Pt2Co5Cu (Cmmm)

This crystal was built from PtCu3 (I4/mmm) by replacing 83.3% of the Cu by Co in an ordered pattern.

Structure relaxed by PBEsol in our DFT code. Relaxed separately: the hybrid HSE06 (our DFT code) and the machine-learned potential MACE-MPA-0.

Computing times, on virtual CPUs of a shared AMD EPYC server
Method | k-points | One run
PBEsol (our DFT code) | 9×9×7 | 1.7 min on 1 CPU
r2SCAN (our DFT code) | 9×9×7 | 1.9 min on 2 CPUs
HSE06 (our DFT code) | 7×7×6 | 91 s on 12 CPUs
MACE-MPA-0 | n/a | under 1 s on 1 CPU
PBEsol+DMFT (w2dynamics) | 8×8×8 | not given
One run is the wall time to compute the 8-atom cell from scratch, at fixed geometry with those k-points, plus any analysis of its bands, orbitals and charges, which differs between methods. DMFT's k-points and times are for primitive cells, which can have fewer atoms, and one run covers its bands and all the iterations of its loop.

HSE06 tends to make a metal's bands too wide and its moments too large, so a GGA is often nearer to measurement. The density of states is a broadened average over interpolated bands, and can be 20% or more from the value at the Fermi level itself. Bulk Pt2Co5Cu was computed with parallel spins. At its relaxed geometry under PBEsol, the lower of two antiparallel starts ends about 60 meV per magnetic atom higher, and no other order was tried.

The crystal is orthorhombic (Cmmm). Its primitive cell in extended XYZ format, in Å:
8
Lattice="1.8006 1.8006 -3.6488 1.8006 1.8006 3.6488 3.6034 -3.6034 0" pbc="T T T"
Co 1.801 1.801 0
Co 3.622 -1.822 1.824
Co 1.782 0.019 -1.824
Co 1.782 0.019 1.824
Co 3.622 -1.822 -1.824
Cu 1.802 -1.802 0
Pt 0 0 0
Pt 3.602 -0.001 0

Property | PBEsol | HSE06 | MACE-MPA-0
Formation energy (eV/atom) | 0.004 | n/a | −0.030
Spin moment per atom (μB) | 1.14 | 1.43 | n/a
Volume per atom (Å³) | 11.84 | n/a | 12.39
Bulk modulus (GPa) | 234 | n/a | 204
Density of states within 0.4 eV of E_F (states/eV per atom) | 1.18 | 0.25 | n/a

It has no band gap in PBEsol, and the states at the Fermi level are mainly Co d. It has none in HSE06 either. Local-orbital PBEsol in the program CP2K has no result, as it didn't converge within the allowed steps. Dynamical mean-field theory (PBEsol+DMFT in w2dynamics; U = 7.3 eV and J = 0.88 eV on Co d) describes the paramagnet at 600 K. Such results depend on U and J. The paramagnet is a metal whose quasiparticles are damped, so its mass enhancement is rough. It has a mass enhancement of 2.5 and unscreened d moments of up to 1.0 μB.

At 0 K, PBEsol finds no imaginary vibration at the zone centre, though r2SCAN in our DFT code finds it unstable against strain. Its PBEsol energy of mixing from PtCu3 and PtCo3 in the I4/mmm structure is +53 meV/atom.